Relaxed structures: In2ZrF6

Biaxial strain was applied to In2ZrF6 in the (0001) plane. Positive strain is tensile. Indices refer to the conventional cell of the ordered crystal (P-3m1). The atoms and the rest of the lattice relaxed, so that the only stress is the imposed one.

In2ZrF6 (P-3m1), relaxed in LDA (GPAW):
{"group": "P-3m1", "cell": {"a": 5.933, "c": 4.784}, "sites": [["F", "6i", 0.1592, 0.3184, 0.7639], ["In", "2d", "1/3", "2/3", 0.4109], ["Zr", "1a", 0, 0, 0]]}

In2ZrF6 (P-3m1), relaxed in optB88-vdW (SIESTA):
{"group": "P-3m1", "cell": {"a": 6.151, "c": 4.771}, "sites": [["F", "6i", 0.1589, 0.3179, 0.7628], ["In", "2d", "1/3", "2/3", 0.341], ["Zr", "1a", 0, 0, 0]]}

In2ZrF6 (P-3m1), -1.2% biaxial strain in the (0001) plane, relaxed in r2SCAN+rVV10 (our DFT code):
{"group": "P-3m1", "cell": {"a": 6.025, "c": 4.949}, "sites": [["F", "6i", 0.1586, 0.3173, 0.7671], ["In", "2d", "1/3", "2/3", 0.4294], ["Zr", "1a", 0, 0, 0]]}

In2ZrF6 (P-3m1), -1.2% biaxial strain in the (0001) plane, relaxed in rVV10 (our DFT code):
{"group": "P-3m1", "cell": {"a": 6.077, "c": 4.907}, "sites": [["F", "6i", 0.1596, 0.3192, 0.7645], ["In", "2d", "1/3", "2/3", 0.3793], ["Zr", "1a", 0, 0, 0]]}

In2ZrF6 (P-3m1), -1.2% biaxial strain in the (0001) plane, relaxed in LDA (GPAW):
{"group": "P-3m1", "cell": {"a": 5.862, "c": 4.839}, "sites": [["F", "6i", 0.1605, 0.321, 0.7651], ["In", "2d", "1/3", "2/3", 0.407], ["Zr", "1a", 0, 0, 0]]}

In2ZrF6 (P-3m1), -1.2% biaxial strain in the (0001) plane, relaxed in optB88-vdW (SIESTA):
{"group": "P-3m1", "cell": {"a": 6.079, "c": 4.828}, "sites": [["F", "6i", 0.1601, 0.3201, 0.7637], ["In", "2d", "1/3", "2/3", 0.3412], ["Zr", "1a", 0, 0, 0]]}

In2ZrF6 (P-3m1), -2.4% biaxial strain in the (0001) plane, relaxed in r2SCAN+rVV10 (our DFT code):
{"group": "P-3m1", "cell": {"a": 5.951, "c": 5.019}, "sites": [["F", "6i", 0.1599, 0.3198, 0.7687], ["In", "2d", "1/3", "2/3", 0.4284], ["Zr", "1a", 0, 0, 0]]}

In2ZrF6 (P-3m1), -2.4% biaxial strain in the (0001) plane, relaxed in rVV10 (our DFT code):
{"group": "P-3m1", "cell": {"a": 6.003, "c": 4.97}, "sites": [["F", "6i", 0.1608, 0.3217, 0.7658], ["In", "2d", "1/3", "2/3", 0.377], ["Zr", "1a", 0, 0, 0]]}

In2ZrF6 (P-3m1), -2.4% biaxial strain in the (0001) plane, relaxed in LDA (GPAW):
{"group": "P-3m1", "cell": {"a": 5.791, "c": 4.914}, "sites": [["F", "6i", 0.1618, 0.3236, 0.767], ["In", "2d", "1/3", "2/3", 0.4068], ["Zr", "1a", 0, 0, 0]]}

In2ZrF6 (P-3m1), -2.4% biaxial strain in the (0001) plane, relaxed in optB88-vdW (SIESTA):
{"group": "P-3m1", "cell": {"a": 6.005, "c": 4.898}, "sites": [["F", "6i", 0.1613, 0.3225, 0.7652], ["In", "2d", "1/3", "2/3", 0.3424], ["Zr", "1a", 0, 0, 0]]}

In2ZrF6 (P-3m1), -3.6% biaxial strain in the (0001) plane, relaxed in r2SCAN+rVV10 (our DFT code):
{"group": "P-3m1", "cell": {"a": 5.878, "c": 5.075}, "sites": [["F", "6i", 0.1611, 0.3223, 0.7695], ["In", "2d", "1/3", "2/3", 0.4244], ["Zr", "1a", 0, 0, 0]]}

In2ZrF6 (P-3m1), -3.6% biaxial strain in the (0001) plane, relaxed in rVV10 (our DFT code):
{"group": "P-3m1", "cell": {"a": 5.929, "c": 5.043}, "sites": [["F", "6i", 0.162, 0.3241, 0.7674], ["In", "2d", "1/3", "2/3", 0.3765], ["Zr", "1a", 0, 0, 0]]}

In2ZrF6 (P-3m1), -3.6% biaxial strain in the (0001) plane, relaxed in LDA (GPAW):
{"group": "P-3m1", "cell": {"a": 5.72, "c": 4.993}, "sites": [["F", "6i", 0.163, 0.326, 0.7689], ["In", "2d", "1/3", "2/3", 0.4077], ["Zr", "1a", 0, 0, 0]]}

In2ZrF6 (P-3m1), -3.6% biaxial strain in the (0001) plane, relaxed in optB88-vdW (SIESTA):
{"group": "P-3m1", "cell": {"a": 5.932, "c": 4.969}, "sites": [["F", "6i", 0.1625, 0.325, 0.7667], ["In", "2d", "1/3", "2/3", 0.3432], ["Zr", "1a", 0, 0, 0]]}

In2ZrF6 (P-3m1), -3.6% biaxial strain in the (0001) plane, other dimensions held, relaxed in r2SCAN+rVV10 (our DFT code):
{"group": "P-3m1", "cell": {"a": 5.878, "c": 4.926}, "sites": [["F", "6i", 0.1616, 0.3233, 0.7644], ["In", "2d", "1/3", "2/3", 0.3975], ["Zr", "1a", 0, 0, 0]]}

In2ZrF6 (P-3m1), -3.6% biaxial strain in the (0001) plane, other dimensions held, relaxed in rVV10 (our DFT code):
{"group": "P-3m1", "cell": {"a": 5.929, "c": 4.852}, "sites": [["F", "6i", 0.1629, 0.3258, 0.7619], ["In", "2d", "1/3", "2/3", 0.3535], ["Zr", "1a", 0, 0, 0]]}

In2ZrF6 (P-3m1), -3.6% biaxial strain in the (0001) plane, other dimensions held, relaxed in LDA (GPAW):
{"group": "P-3m1", "cell": {"a": 5.72, "c": 4.784}, "sites": [["F", "6i", 0.1638, 0.3277, 0.7618], ["In", "2d", "1/3", "2/3", 0.3725], ["Zr", "1a", 0, 0, 0]]}

In2ZrF6 (P-3m1), -3.6% biaxial strain in the (0001) plane, other dimensions held, relaxed in optB88-vdW (SIESTA):
{"group": "P-3m1", "cell": {"a": 5.932, "c": 4.769}, "sites": [["F", "6i", 0.1633, 0.3265, 0.7609], ["In", "2d", "1/3", "2/3", 0.327], ["Zr", "1a", 0, 0, 0]]}
